Relaxed structures: CuAlO2

In CuAlO2, every Cu atom was replaced by Li, Ag or Au. Each began in the structure of CuAlO2, and the atoms and the lattice relaxed within its symmetry.

CuAlO2 (R3m), unstable to distortion according to a learned potential, relaxed in PBEsol (VASP):
{"group": "R3m", "cell": {"a": 3.116, "c": 15.709}, "sites": [["Al", "3a", 0, 0, 0.5019], ["Cu", "3a", 0, 0, 0.9984], ["O", "3a", 0, 0, 0.1379], ["O", "3a", 0, 0, 0.6117]]}

CuAlO2 (R3m), unstable to distortion according to a learned potential, relaxed in vdW-DF2 (VASP) (doubtful: it relaxed to a cell whose proportions differ from the given one's by over 8%):
{"group": "R3m", "cell": {"a": 3.151, "c": 17.17}, "sites": [["Al", "3a", 0, 0, 0.5055], ["Cu", "3a", 0, 0, 0.9963], ["O", "3a", 0, 0, 0.1418], ["O", "3a", 0, 0, 0.6064]]}

LiAlO2 (R3m), relaxed in PBEsol (VASP):
{"group": "R3m", "cell": {"a": 3.02, "c": 15.333}, "sites": [["Al", "3a", 0, 0, 0.4923], ["Li", "3a", 0, 0, 0.0067], ["O", "3a", 0, 0, 0.3826], ["O", "3a", 0, 0, 0.8683]]}

LiAlO2 (R3m), relaxed in vdW-DF2 (VASP):
{"group": "R3m", "cell": {"a": 3.078, "c": 15.436}, "sites": [["Al", "3a", 0, 0, 0.5073], ["Li", "3a", 0, 0, 0.9932], ["O", "3a", 0, 0, 0.1323], ["O", "3a", 0, 0, 0.6173]]}

AgAlO2 (R3m), relaxed in PBEsol (VASP):
{"group": "R3m", "cell": {"a": 3.049, "c": 18.359}, "sites": [["Ag", "3a", 0, 0, 0.0085], ["Al", "3a", 0, 0, 0.5055], ["O", "3a", 0, 0, 0.139], ["O", "3a", 0, 0, 0.5969]]}

AgAlO2 (R3m), relaxed in vdW-DF2 (VASP):
{"group": "R3m", "cell": {"a": 3.133, "c": 19.276}, "sites": [["Ag", "3a", 0, 0, 0.9938], ["Al", "3a", 0, 0, 0.493], ["O", "3a", 0, 0, 0.4053], ["O", "3a", 0, 0, 0.8578]]}

AuAlO2 (R3m), unstable to distortion according to a learned potential, relaxed in vdW-DF2 (VASP):
{"group": "R3m", "cell": {"a": 3.073, "c": 21.244}, "sites": [["Al", "3a", 0, 0, 0.4911], ["Au", "3a", 0, 0, 0.9983], ["O", "3a", 0, 0, 0.41], ["O", "3a", 0, 0, 0.8506]]}
